Relaxed structures: GaAlPSb

In strained GaAlPSb, one Al atom in 9 was replaced by Ni or Zn. All runs used one cell of 36 atoms, in which the atoms and the lattice normal to the strained plane relaxed.

GaAlPSb (Cm), under -1.5% of biaxial strain in the (10-10) plane (on the ordered crystal's own axes), relaxed in PBEsol:
{"group": "Cm", "cell": {"a": 7.148, "b": 4.026, "c": 7.043, "beta": 110.21}, "sites": [["Al", "2a", 0.0083, 0.5, 0.5247], ["Ga", "2a", 0.4939, 0.5, 0.9766], ["P", "2a", 0.3727, 0.5, 0.6221], ["Sb", "2a", 0.375, 0, 0.1265]]}

Ni substituting for Al in GaAlPSb (Cm), under -1.5% of biaxial strain in the (10-10) plane (on the ordered crystal's own axes), 1 in 9, spin-polarized, relaxed in PBEsol:
36
Lattice="-6.6061 -6.039 -1.1533 6.6061 -6.039 1.1533 -6.6395 0 9.4091" pbc="T T T"
Ga -6.461 -6.089 -1.12
Ga 0.145 -3.976 0.033
Sb -0.852 -10.055 1.184
Al -3.501 -5.995 1.222
Sb -0.852 -6.049 1.184
Sb -1.121 -2.013 1.178
Ga -6.474 -8.052 2.305
P -4.137 -8.052 2.344
Ni 3.03 -8.052 2.335
Ga -6.33 -4.016 2.349
P -4.016 -3.908 2.29
Al 3.105 -4.07 2.376
P 2.59 -6.157 3.443
Sb -7.475 -6.025 3.528
Ga 0.276 -6.049 3.503
Al -3.519 -4.034 4.64
Al -3.503 -8.052 4.689
Sb -0.852 -8.052 4.666
Sb -0.869 -4.04 4.681
Al 3.087 -6.031 5.794
Ga -6.44 -10.059 5.882
P -4.116 -10.065 5.883
Ga -6.44 -6.045 5.882
P -4.116 -6.039 5.883
Ga -6.458 -2.013 5.875
P -4.119 -2.013 5.87
Sb -7.476 -8.052 7.095
Sb -7.499 -4.03 7.075
Sb -0.893 -6.035 8.228
Al -3.518 -2.013 8.235
Al -3.54 -10.02 8.256
Al -3.54 -6.083 8.256
P -10.761 -6.039 8.27
Ga -6.339 -8.052 9.434
P -4.155 -4.026 9.423
P -4.03 -8.052 9.545

Zn substituting for Al in GaAlPSb (Cm), under -1.5% of biaxial strain in the (10-10) plane (on the ordered crystal's own axes), 1 in 9, relaxed in PBEsol:
36
Lattice="-6.6051 -6.039 -1.1606 6.6051 -6.039 1.1606 -6.6471 0 9.5177" pbc="T T T"
Sb -0.843 -10.067 1.194
Al -3.483 -6.022 1.225
Sb -0.843 -6.037 1.194
Sb -0.921 -2.013 1.192
Ga -6.435 -8.052 2.339
P -4.103 -8.052 2.401
Zn 3.079 -8.052 2.366
Ga -6.423 -4.045 2.384
P -4.108 -4.02 2.399
Al 3.122 -4.043 2.386
Ga 0.182 -6.02 3.544
Sb -7.485 -6.055 3.585
P 2.497 -6.045 3.56
Sb -0.857 -8.052 4.738
Al -3.518 -4.032 4.738
Sb -0.88 -4.01 4.746
Al -3.493 -8.052 4.761
Ga -6.463 -10.064 5.933
Ga -6.463 -6.04 5.933
Al 3.087 -6.033 5.899
Ga -6.474 -2.013 5.939
P -4.128 -10.065 5.961
P -4.128 -6.039 5.961
P -4.14 -2.013 5.955
Sb -7.493 -8.052 7.152
Sb -7.484 -4.03 7.165
Al -3.521 -10.039 8.326
Al -3.521 -6.065 8.326
Sb -0.879 -6.035 8.326
Al -3.519 -2.013 8.319
Ga -13.066 -6.069 8.361
P -10.734 -6.031 8.363
Ga -6.447 -8.052 9.491
P -4.131 -8.052 9.527
Ga -6.461 -3.996 9.521
P -4.129 -4.034 9.524
